Relaxed structures: VW3

In VW3, every W atom was replaced by Nb, Mo or Ta. Each began in the structure of VW3, and the atoms and the lattice relaxed within its symmetry.

VW3 (P4/mmm), relaxed in WC (Quantum ESPRESSO):
{"group": "P4/mmm", "cell": {"a": 4.398, "c": 3.117}, "sites": [["V", "1a", 0, 0, 0], ["W", "1c", 0.5, 0.5, 0], ["W", "2e", 0, 0.5, 0.5]]}

VW3 (P4/mmm), relaxed in vdW-DF3-opt2 (Quantum ESPRESSO):
{"group": "P4/mmm", "cell": {"a": 4.411, "c": 3.126}, "sites": [["V", "1a", 0, 0, 0], ["W", "1c", 0.5, 0.5, 0], ["W", "2e", 0, 0.5, 0.5]]}

VW3 (P4/mmm), relaxed in MS2 (VASP):
{"group": "P4/mmm", "cell": {"a": 4.378, "c": 3.102}, "sites": [["V", "1a", 0, 0, 0], ["W", "1c", 0.5, 0.5, 0], ["W", "2e", 0, 0.5, 0.5]]}

VW3 (P4/mmm), relaxed in HSE06 (our DFT code):
{"group": "P4/mmm", "cell": {"a": 4.397, "c": 3.129}, "sites": [["V", "1a", 0, 0, 0], ["W", "1c", 0.5, 0.5, 0], ["W", "2e", 0, 0.5, 0.5]]}

VW3 (P4/mmm), relaxed in HSE12 (our DFT code):
{"group": "P4/mmm", "cell": {"a": 4.395, "c": 3.124}, "sites": [["V", "1a", 0, 0, 0], ["W", "1c", 0.5, 0.5, 0], ["W", "2e", 0, 0.5, 0.5]]}

VW3 (P4/mmm), relaxed in BLYP (SIESTA):
{"group": "P4/mmm", "cell": {"a": 4.49, "c": 3.182}, "sites": [["V", "1a", 0, 0, 0], ["W", "1c", 0.5, 0.5, 0], ["W", "2e", 0, 0.5, 0.5]]}

VNb3 (P4/mmm), relaxed in PBEsol (our DFT code):
{"group": "P4/mmm", "cell": {"a": 4.525, "c": 3.213}, "sites": [["Nb", "1c", 0.5, 0.5, 0], ["Nb", "2e", 0, 0.5, 0.5], ["V", "1a", 0, 0, 0]]}

VNb3 (P4/mmm), relaxed in WC (Quantum ESPRESSO):
{"group": "P4/mmm", "cell": {"a": 4.532, "c": 3.216}, "sites": [["Nb", "1c", 0.5, 0.5, 0], ["Nb", "2e", 0, 0.5, 0.5], ["V", "1a", 0, 0, 0]]}

VNb3 (P4/mmm), relaxed in vdW-DF3-opt2 (Quantum ESPRESSO):
{"group": "P4/mmm", "cell": {"a": 4.547, "c": 3.226}, "sites": [["Nb", "1c", 0.5, 0.5, 0], ["Nb", "2e", 0, 0.5, 0.5], ["V", "1a", 0, 0, 0]]}

VNb3 (P4/mmm), relaxed in MS2 (VASP):
{"group": "P4/mmm", "cell": {"a": 4.563, "c": 3.255}, "sites": [["Nb", "1c", 0.5, 0.5, 0], ["Nb", "2e", 0, 0.5, 0.5], ["V", "1a", 0, 0, 0]]}

VNb3 (P4/mmm), relaxed in HSE06 (our DFT code):
{"group": "P4/mmm", "cell": {"a": 4.548, "c": 3.234}, "sites": [["Nb", "1c", 0.5, 0.5, 0], ["Nb", "2e", 0, 0.5, 0.5], ["V", "1a", 0, 0, 0]]}

VNb3 (P4/mmm), relaxed in HSE12 (our DFT code):
{"group": "P4/mmm", "cell": {"a": 4.545, "c": 3.234}, "sites": [["Nb", "1c", 0.5, 0.5, 0], ["Nb", "2e", 0, 0.5, 0.5], ["V", "1a", 0, 0, 0]]}

VNb3 (P4/mmm), relaxed in BLYP (SIESTA):
{"group": "P4/mmm", "cell": {"a": 4.635, "c": 3.296}, "sites": [["Nb", "1c", 0.5, 0.5, 0], ["Nb", "2e", 0, 0.5, 0.5], ["V", "1a", 0, 0, 0]]}

VMo3 (P4/mmm), relaxed in PBEsol (our DFT code):
{"group": "P4/mmm", "cell": {"a": 4.361, "c": 3.093}, "sites": [["Mo", "1c", 0.5, 0.5, 0], ["Mo", "2e", 0, 0.5, 0.5], ["V", "1a", 0, 0, 0]]}

VMo3 (P4/mmm), relaxed in WC (Quantum ESPRESSO):
{"group": "P4/mmm", "cell": {"a": 4.368, "c": 3.096}, "sites": [["Mo", "1c", 0.5, 0.5, 0], ["Mo", "2e", 0, 0.5, 0.5], ["V", "1a", 0, 0, 0]]}

VMo3 (P4/mmm), relaxed in vdW-DF3-opt2 (Quantum ESPRESSO):
{"group": "P4/mmm", "cell": {"a": 4.384, "c": 3.109}, "sites": [["Mo", "1c", 0.5, 0.5, 0], ["Mo", "2e", 0, 0.5, 0.5], ["V", "1a", 0, 0, 0]]}

VMo3 (P4/mmm), relaxed in MS2 (VASP):
{"group": "P4/mmm", "cell": {"a": 4.383, "c": 3.109}, "sites": [["Mo", "1c", 0.5, 0.5, 0], ["Mo", "2e", 0, 0.5, 0.5], ["V", "1a", 0, 0, 0]]}

VMo3 (P4/mmm), relaxed in HSE06 (our DFT code):
{"group": "P4/mmm", "cell": {"a": 4.368, "c": 3.099}, "sites": [["Mo", "1c", 0.5, 0.5, 0], ["Mo", "2e", 0, 0.5, 0.5], ["V", "1a", 0, 0, 0]]}

VMo3 (P4/mmm), relaxed in HSE12 (our DFT code):
{"group": "P4/mmm", "cell": {"a": 4.362, "c": 3.096}, "sites": [["Mo", "1c", 0.5, 0.5, 0], ["Mo", "2e", 0, 0.5, 0.5], ["V", "1a", 0, 0, 0]]}

VMo3 (P4/mmm), relaxed in BLYP (SIESTA):
{"group": "P4/mmm", "cell": {"a": 4.469, "c": 3.168}, "sites": [["Mo", "1c", 0.5, 0.5, 0], ["Mo", "2e", 0, 0.5, 0.5], ["V", "1a", 0, 0, 0]]}

VTa3 (P4/mmm), relaxed in r2SCAN (our DFT code):
{"group": "P4/mmm", "cell": {"a": 4.573, "c": 3.245}, "sites": [["Ta", "1c", 0.5, 0.5, 0], ["Ta", "2e", 0, 0.5, 0.5], ["V", "1a", 0, 0, 0]]}

VTa3 (P4/mmm), relaxed in PBEsol (our DFT code):
{"group": "P4/mmm", "cell": {"a": 4.536, "c": 3.226}, "sites": [["Ta", "1c", 0.5, 0.5, 0], ["Ta", "2e", 0, 0.5, 0.5], ["V", "1a", 0, 0, 0]]}

VTa3 (P4/mmm), relaxed in WC (Quantum ESPRESSO):
{"group": "P4/mmm", "cell": {"a": 4.54, "c": 3.231}, "sites": [["Ta", "1c", 0.5, 0.5, 0], ["Ta", "2e", 0, 0.5, 0.5], ["V", "1a", 0, 0, 0]]}

VTa3 (P4/mmm), relaxed in vdW-DF3-opt2 (Quantum ESPRESSO):
{"group": "P4/mmm", "cell": {"a": 4.554, "c": 3.242}, "sites": [["Ta", "1c", 0.5, 0.5, 0], ["Ta", "2e", 0, 0.5, 0.5], ["V", "1a", 0, 0, 0]]}

VTa3 (P4/mmm), relaxed in MS2 (VASP):
{"group": "P4/mmm", "cell": {"a": 4.536, "c": 3.234}, "sites": [["Ta", "1c", 0.5, 0.5, 0], ["Ta", "2e", 0, 0.5, 0.5], ["V", "1a", 0, 0, 0]]}

VTa3 (P4/mmm), relaxed in HSE06 (our DFT code):
{"group": "P4/mmm", "cell": {"a": 4.575, "c": 3.24}, "sites": [["Ta", "1c", 0.5, 0.5, 0], ["Ta", "2e", 0, 0.5, 0.5], ["V", "1a", 0, 0, 0]]}

VTa3 (P4/mmm), relaxed in HSE12 (our DFT code):
{"group": "P4/mmm", "cell": {"a": 4.573, "c": 3.241}, "sites": [["Ta", "1c", 0.5, 0.5, 0], ["Ta", "2e", 0, 0.5, 0.5], ["V", "1a", 0, 0, 0]]}

VTa3 (P4/mmm), relaxed in BLYP (SIESTA):
{"group": "P4/mmm", "cell": {"a": 4.633, "c": 3.298}, "sites": [["Ta", "1c", 0.5, 0.5, 0], ["Ta", "2e", 0, 0.5, 0.5], ["V", "1a", 0, 0, 0]]}

VTa3 (P4/mmm), held on the lattice of VW3, relaxed in r2SCAN (our DFT code):
{"group": "P4/mmm", "cell": {"a": 4.413, "c": 3.126}, "sites": [["Ta", "1c", 0.5, 0.5, 0], ["Ta", "2e", 0, 0.5, 0.5], ["V", "1a", 0, 0, 0]]}

VTa3 (P4/mmm), held on the lattice of VW3, relaxed in PBEsol (our DFT code):
{"group": "P4/mmm", "cell": {"a": 4.391, "c": 3.111}, "sites": [["Ta", "1c", 0.5, 0.5, 0], ["Ta", "2e", 0, 0.5, 0.5], ["V", "1a", 0, 0, 0]]}

VTa3 (P4/mmm), held on the lattice of VW3, relaxed in WC (Quantum ESPRESSO):
{"group": "P4/mmm", "cell": {"a": 4.399, "c": 3.117}, "sites": [["Ta", "1c", 0.5, 0.5, 0], ["Ta", "2e", 0, 0.5, 0.5], ["V", "1a", 0, 0, 0]]}

VTa3 (P4/mmm), held on the lattice of VW3, relaxed in vdW-DF3-opt2 (Quantum ESPRESSO):
{"group": "P4/mmm", "cell": {"a": 4.411, "c": 3.126}, "sites": [["Ta", "1c", 0.5, 0.5, 0], ["Ta", "2e", 0, 0.5, 0.5], ["V", "1a", 0, 0, 0]]}

VTa3 (P4/mmm), held on the lattice of VW3, relaxed in MS2 (VASP):
{"group": "P4/mmm", "cell": {"a": 4.379, "c": 3.102}, "sites": [["Ta", "1c", 0.5, 0.5, 0], ["Ta", "2e", 0, 0.5, 0.5], ["V", "1a", 0, 0, 0]]}

VTa3 (P4/mmm), held on the lattice of VW3, relaxed in HSE06 (our DFT code):
{"group": "P4/mmm", "cell": {"a": 4.397, "c": 3.128}, "sites": [["Ta", "1c", 0.5, 0.5, 0], ["Ta", "2e", 0, 0.5, 0.5], ["V", "1a", 0, 0, 0]]}

VTa3 (P4/mmm), held on the lattice of VW3, relaxed in HSE12 (our DFT code):
{"group": "P4/mmm", "cell": {"a": 4.395, "c": 3.124}, "sites": [["Ta", "1c", 0.5, 0.5, 0], ["Ta", "2e", 0, 0.5, 0.5], ["V", "1a", 0, 0, 0]]}

VTa3 (P4/mmm), held on the lattice of VW3, relaxed in BLYP (SIESTA):
{"group": "P4/mmm", "cell": {"a": 4.49, "c": 3.182}, "sites": [["Ta", "1c", 0.5, 0.5, 0], ["Ta", "2e", 0, 0.5, 0.5], ["V", "1a", 0, 0, 0]]}
